Monoclinic Ta3VN4O4 from first principles

This crystal was derived from Ta3NbN4O4 (Cm; itself made from TaNO by substitution) by replacing Nb by V.

r2SCAN: meta-GGA DFT (VASP), gave the structure
PBEsol: plane-wave DFT (VASP), relaxed for itself
LDA+U: local-orbital DFT (SIESTA; U = 3 eV on V 3d), relaxed for itself
PET-OMat-S: machine-learned potential, relaxed for itself

Computing times, on virtual CPUs of a shared server
Method | k-points | One run
r2SCAN (VASP) | 7×7×4 | not given
r2SCAN (GPAW) | 7×7×4 | 18 min on 8 CPUs
PBEsol (VASP) | 7×7×4 | not given
LDA+U (SIESTA) | 7×7×4 | not given
rSCAN (VASP) | 7×7×4 | not given
PET-OMat-S | n/a | under 1 s on 1 CPU
One run is the wall time to compute the 12-atom cell from scratch, at fixed geometry with those k-points, plus any analysis of its bands, orbitals and charges, which differs between methods.

In PBEsol, the conduction edge lies off the points of symmetry and was only roughly located, which at times puts the electron mass 10% or more off.

The crystal is monoclinic (Cm). Its primitive cell in fractional coordinates:
a, b, c = 6.706, 6.706, 6.591 Å; α, β, γ = 106.43°, 106.43°, 33.42°
N 0.2447 0.2447 0.85
N 0.7622 0.7622 0.1441
N 0.5598 0.5598 0.8795
N 0.4511 0.4511 0.1563
O 0.3665 0.3665 0.4971
O 0.6424 0.6424 0.4943
O 0.1312 0.1312 0.2042
O 0.8697 0.8697 0.7987
V 0.5864 0.5864 0.1925
Ta 0.4017 0.4017 0.7936
Ta 0.6924 0.6924 0.7914
Ta 0.2919 0.2919 0.1981

V has 2 N at 1.68 to 1.99 and 3 O at 1.91 to 2.01 Å.

Method | Band gap (eV) | Formation energy (eV/atom) | Volume per atom (Å³) | Harmonic-mean electron mass (m_e)
r2SCAN | 1.44 | −1.973 | 13.00 | n/a
PBEsol | 1.19 | −1.823 | 12.90 | 1.813
LDA+U | 1.39 | n/a | 12.58 | n/a
PET-OMat-S | n/a | n/a | 13.24 | n/a

In r2SCAN the gap is indirect; the valence edge is mainly N p; the conduction edge is mainly V d.

At 0 K, PET-OMat-S finds it unstable against strain.